Relaxed structures: Pt2Al3

Shear strain was applied to Pt2Al3 between [0001] and [1-100]. The strain is the decrease of the right angle between them, in hundredths of a radian. Only the atoms relaxed in the strained cells.

Pt2Al3 (P-3m1), relaxed in TM (VASP):
{"group": "P-3m1", "cell": {"a": 4.198, "c": 5.167}, "sites": [["Al", "1a", 0, 0, 0], ["Al", "2d", "1/3", "2/3", 0.6454], ["Pt", "2d", "1/3", "2/3", 0.1623]]}

Pt2Al3 (P-3m1), +0.75% shear strain between [0001] and [1-100], relaxed in r2SCAN (VASP):
{"group": "C2/m", "cell": {"a": 7.293, "b": 4.21, "c": 5.186, "beta": 90.43}, "sites": [["Al", "2a", 0, 0, 0], ["Al", "4i", 0.1663, 0.5, 0.6471], ["Pt", "4i", 0.1671, 0.5, 0.1663]]}

Pt2Al3 (P-3m1), +0.75% shear strain between [0001] and [1-100], relaxed in PBEsol (VASP):
{"group": "C2/m", "cell": {"a": 7.286, "b": 4.207, "c": 5.178, "beta": 90.43}, "sites": [["Al", "2a", 0, 0, 0], ["Al", "4i", 0.1663, 0.5, 0.6466], ["Pt", "4i", 0.1671, 0.5, 0.1644]]}

Pt2Al3 (P-3m1), +0.75% shear strain between [0001] and [1-100], relaxed in TM (VASP):
{"group": "C2/m", "cell": {"a": 7.271, "b": 4.198, "c": 5.167, "beta": 90.43}, "sites": [["Al", "2a", 0, 0, 0], ["Al", "4i", 0.1663, 0.5, 0.6454], ["Pt", "4i", 0.1671, 0.5, 0.1624]]}

Pt2Al3 (P-3m1), +1.5% shear strain between [0001] and [1-100], relaxed in r2SCAN (VASP):
{"group": "C2/m", "cell": {"a": 7.293, "b": 4.21, "c": 5.186, "beta": 90.86}, "sites": [["Al", "2a", 0, 0, 0], ["Al", "4i", 0.166, 0.5, 0.6471], ["Pt", "4i", 0.1674, 0.5, 0.1663]]}

Pt2Al3 (P-3m1), +1.5% shear strain between [0001] and [1-100], relaxed in PBEsol (VASP):
{"group": "C2/m", "cell": {"a": 7.287, "b": 4.207, "c": 5.178, "beta": 90.86}, "sites": [["Al", "2a", 0, 0, 0], ["Al", "4i", 0.166, 0.5, 0.6466], ["Pt", "4i", 0.1675, 0.5, 0.1644]]}

Pt2Al3 (P-3m1), +1.5% shear strain between [0001] and [1-100], relaxed in TM (VASP):
{"group": "C2/m", "cell": {"a": 7.271, "b": 4.198, "c": 5.167, "beta": 90.86}, "sites": [["Al", "2a", 0, 0, 0], ["Al", "4i", 0.1659, 0.5, 0.6454], ["Pt", "4i", 0.1676, 0.5, 0.1624]]}

Pt2Al3 (P-3m1), +2.25% shear strain between [0001] and [1-100], relaxed in r2SCAN (VASP):
{"group": "C2/m", "cell": {"a": 7.293, "b": 4.21, "c": 5.186, "beta": 91.29}, "sites": [["Al", "2a", 0, 0, 0], ["Al", "4i", 0.1658, 0.5, 0.6471], ["Pt", "4i", 0.1678, 0.5, 0.1663]]}

Pt2Al3 (P-3m1), +2.25% shear strain between [0001] and [1-100], relaxed in PBEsol (VASP):
{"group": "C2/m", "cell": {"a": 7.287, "b": 4.207, "c": 5.178, "beta": 91.29}, "sites": [["Al", "2a", 0, 0, 0], ["Al", "4i", 0.1657, 0.5, 0.6466], ["Pt", "4i", 0.1679, 0.5, 0.1644]]}

Pt2Al3 (P-3m1), +2.25% shear strain between [0001] and [1-100], relaxed in TM (VASP):
{"group": "C2/m", "cell": {"a": 7.271, "b": 4.198, "c": 5.167, "beta": 91.29}, "sites": [["Al", "2a", 0, 0, 0], ["Al", "4i", 0.1656, 0.5, 0.6454], ["Pt", "4i", 0.1681, 0.5, 0.1624]]}
